Crystal record: BaSrPt2Zn3 (Cm)

This crystal was derived from Sr2Pt2Al3 (C2/m) by replacing 50% of the Sr by Ba in an ordered pattern, then replacing Al by Zn.

How was it computed?
We optimised the atoms and lattice with plane-wave r2SCAN in our DFT code, keeping the symmetry. For comparison we relaxed it with PBEsol (our DFT code) and the machine-learned potential PET-OMat-S.

Computing times, on virtual CPUs of a shared AMD EPYC server
Method | k-points | One run
r2SCAN (our DFT code) | 9×9×5 | 3.2 min on 1 CPU
r2SCAN (GPAW) | 9×9×5 | not given
PBEsol (our DFT code) | 9×9×5 | 93 s on 1 CPU
HSE06 (our DFT code) | 7×7×4 | 2.3 min on 4 CPUs
HSEsol (our DFT code) | 7×7×4 | 1.7 min on 4 CPUs
PET-OMat-S | n/a | under 1 s on 1 CPU
One run is the wall time to compute the 7-atom cell from scratch, at fixed geometry with those k-points, plus any analysis of its bands, orbitals and charges, which differs between methods.

The density of states is a broadened average over interpolated bands, and can be 20% or more from the value at the Fermi level itself.

What does the calculation predict?
Formation energy (eV/atom): r2SCAN gives −0.645, PBEsol gives −0.563, PET-OMat-S gives −0.587
Volume per atom (Å³): r2SCAN gives 22.59, PBEsol gives 21.90, PET-OMat-S gives 23.24
Bulk modulus (GPa): PET-OMat-S gives 57
Density of states at E_F (states/eV per atom): r2SCAN gives 0.41, PBEsol gives 0.43

It has no band gap in r2SCAN. It has none in HSE06 or HSEsol either.

What is known of its stability?
At 0 K, PET-OMat-S finds no imaginary vibration in a supercell of 56 atoms.

Where are the atoms?
The crystal is monoclinic (Cm). Its primitive cell in fractional coordinates:
a, b, c = 5.998, 5.998, 7.667 Å; α, β, γ = 116.19°, 116.19°, 40.5°
Zn 0.0007 0.0007 0.995
Zn 0.1645 0.1645 0.4379
Zn 0.8365 0.8365 0.5718
Ba 0.3631 0.3631 0.2355
Sr 0.6358 0.6358 0.762
Pt 0.3704 0.3704 0.7953
Pt 0.629 0.629 0.2024